Relaxed structures: Sr2GeNAs

Films of Sr2GeNAs with (010) faces were cut to different thicknesses. Each has the bulk's composition, and bare surfaces. Indices refer to the conventional cell of the ordered crystal (P21/m). The in-plane lattice was held at the bulk's, and all atoms relaxed.

Sr2GeNAs (P21/m), relaxed in PBEsol (VASP):
{"group": "P2_1/m", "cell": {"a": 6.686, "b": 3.947, "c": 9.175, "beta": 108.2}, "sites": [["As", "2e", 0.3139, 0.25, 0.1655], ["Ge", "2e", 0.4586, 0.25, 0.6882], ["N", "2e", 0.1779, 0.25, 0.6825], ["Sr", "2e", 0.1995, 0.75, 0.4509], ["Sr", "2e", 0.2119, 0.75, 0.8743]]}

Sr2GeNAs (P21/m), relaxed in r2SCAN (VASP):
{"group": "P2_1/m", "cell": {"a": 6.715, "b": 3.986, "c": 9.316, "beta": 108.41}, "sites": [["As", "2e", 0.3169, 0.25, 0.1652], ["Ge", "2e", 0.4567, 0.25, 0.6898], ["N", "2e", 0.1775, 0.25, 0.6839], ["Sr", "2e", 0.2019, 0.75, 0.4513], ["Sr", "2e", 0.2108, 0.75, 0.8747]]}

The (010) surface of Sr2GeNAs (P21/m), 3.9 Å film, relaxed in HSE06 (VASP):
10
Lattice="9.3502 -0.0001 0 -2.1286 6.3541 0 0 0 14.9736" pbc="T T F"
Ge 1.629 3.774 5.964
Sr 3.897 1.394 6.471
N 1.463 5.367 6.736
Sr 7.818 1.25 6.937
As 6.018 4.094 6.981
As 1.204 2.26 7.992
Sr -0.596 5.104 8.037
N 5.758 0.987 8.237
Sr 3.325 4.96 8.503
Ge 5.592 2.58 9.01

The (010) surface of Sr2GeNAs (P21/m), 3.9 Å film, relaxed in PBEsol (VASP):
10
Lattice="9.1751 0.0002 0 -2.0885 6.3513 0 0 0 14.9736" pbc="T T F"
Ge 1.581 3.737 6.052
Sr 3.779 1.366 6.479
Sr 7.699 1.277 6.845
N 1.412 5.354 6.815
As 5.917 4.111 6.894
As 1.169 2.241 8.079
Sr -0.612 5.075 8.128
N 5.674 0.998 8.158
Sr 3.308 4.985 8.495
Ge 5.506 2.615 8.922

The (010) surface of Sr2GeNAs (P21/m), 3.9 Å film, relaxed in r2SCAN (VASP):
10
Lattice="9.3165 0.0003 0 -2.1207 6.3717 0 0 0 14.9736" pbc="T T F"
Ge 1.559 3.758 6.039
Sr 3.848 1.386 6.48
Sr 7.82 1.262 6.84
N 1.426 5.372 6.806
As 6.012 4.126 6.906
As 1.183 2.246 8.068
Sr -0.624 5.11 8.134
N 5.77 1 8.167
Sr 3.348 4.986 8.494
Ge 5.637 2.614 8.935

The (010) surface of Sr2GeNAs (P21/m), 5.9 Å film, relaxed in HSE06 (VASP):
15
Lattice="9.3502 -0.0001 0 -2.1286 6.3541 0 0 0 16.9472" pbc="T T F"
Ge 0.962 3.865 5.947
As 6.562 3.917 6.333
Sr 3.838 1.421 6.595
Sr 7.929 1.173 6.677
N 1.405 5.357 6.705
N 6.11 1.015 8.474
As 1.181 1.969 8.474
Ge 5.75 2.931 8.474
Sr 3.198 4.952 8.474
Sr -0.684 5.075 8.474
N 1.405 5.357 10.242
Sr 7.929 1.173 10.27
Sr 3.838 1.421 10.352
As 6.562 3.917 10.615
Ge 0.962 3.865 11

The (010) surface of Sr2GeNAs (P21/m), 5.9 Å film, relaxed in PBEsol (VASP):
15
Lattice="9.1751 0.0002 0 -2.0885 6.3513 0 0 0 16.9472" pbc="T T F"
Ge 0.855 3.813 6.026
As 6.514 3.92 6.334
Sr 3.765 1.394 6.605
Sr 7.812 1.191 6.684
N 1.351 5.35 6.737
N 5.985 1.018 8.474
As 1.178 1.996 8.474
Ge 5.668 2.956 8.474
Sr 3.124 4.947 8.474
Sr -0.67 5.138 8.474
N 1.351 5.35 10.21
Sr 7.812 1.191 10.263
Sr 3.765 1.394 10.342
As 6.514 3.92 10.613
Ge 0.855 3.813 10.922

The (010) surface of Sr2GeNAs (P21/m), 5.9 Å film, relaxed in r2SCAN (VASP):
15
Lattice="9.3165 0.0003 0 -2.1207 6.3717 0 0 0 16.9472" pbc="T T F"
Ge 0.969 3.846 5.973
As 6.507 3.943 6.336
Sr 3.806 1.425 6.577
Sr 7.917 1.2 6.663
N 1.403 5.366 6.718
N 6.1 1.023 8.474
As 1.181 1.96 8.474
Ge 5.721 2.936 8.474
Sr 3.216 4.976 8.474
Sr -0.678 5.086 8.474
N 1.403 5.366 10.229
Sr 7.917 1.2 10.285
Sr 3.806 1.425 10.37
As 6.507 3.943 10.611
Ge 0.969 3.846 10.974

The (010) surface of Sr2GeNAs (P21/m), 7.9 Å film, relaxed in HSE06 (VASP):
20
Lattice="9.3502 -0.0001 0 -2.1286 6.3541 0 0 0 18.9208" pbc="T T F"
Ge 1.31 3.94 5.975
Sr 3.661 1.56 6.462
As 6.171 4.065 6.463
Sr 7.736 1.331 6.667
N 1.367 5.516 6.73
As 0.994 2.227 8.14
Sr -0.613 5.1 8.389
Sr 3.347 5.074 8.381
N 6.18 1.099 8.535
Ge 5.544 2.862 8.536
Ge 1.678 3.492 10.385
N 1.042 5.255 10.385
Sr 3.874 1.28 10.54
Sr 7.835 1.254 10.532
As 6.227 4.127 10.781
N 5.854 0.838 12.191
Sr -0.514 5.023 12.254
As 1.051 2.289 12.458
Sr 3.561 4.794 12.459
Ge 5.911 2.414 12.945

The (010) surface of Sr2GeNAs (P21/m), 7.9 Å film, relaxed in PBEsol (VASP):
20
Lattice="9.1751 0.0002 0 -2.0885 6.3513 0 0 0 18.9208" pbc="T T F"
Ge 1.09 3.887 6.04
As 6.166 4.1 6.432
Sr 3.585 1.507 6.551
Sr 7.59 1.337 6.658
N 1.273 5.479 6.81
As 0.952 2.175 8.229
Sr 3.206 5.069 8.399
N 5.94 1.115 8.47
Ge 5.447 2.949 8.486
Sr -0.633 5.1 8.48
Sr 7.719 1.252 10.441
Ge 1.639 3.402 10.435
Sr 3.88 1.283 10.522
N 1.146 5.236 10.45
As 6.134 4.176 10.692
N 5.813 0.873 12.111
Sr -0.503 5.014 12.263
Sr 3.502 4.844 12.37
As 0.92 2.251 12.489
Ge 5.996 2.464 12.881

The (010) surface of Sr2GeNAs (P21/m), 7.9 Å film, relaxed in r2SCAN (VASP):
20
Lattice="9.3165 0.0003 0 -2.1207 6.3717 0 0 0 18.9208" pbc="T T F"
Ge 1.251 3.909 6.006
As 6.161 4.094 6.44
Sr 3.63 1.542 6.465
Sr 7.712 1.335 6.638
N 1.334 5.507 6.753
As 0.979 2.204 8.18
Sr -0.631 5.104 8.416
Sr 3.309 5.083 8.38
N 6.12 1.107 8.503
Ge 5.521 2.894 8.504
Ge 1.675 3.478 10.417
N 1.076 5.265 10.418
Sr 3.887 1.289 10.541
Sr 7.826 1.268 10.505
As 6.217 4.168 10.74
N 5.862 0.865 12.168
Sr -0.516 5.037 12.283
As 1.034 2.278 12.481
Sr 3.566 4.83 12.456
Ge 5.945 2.463 12.914
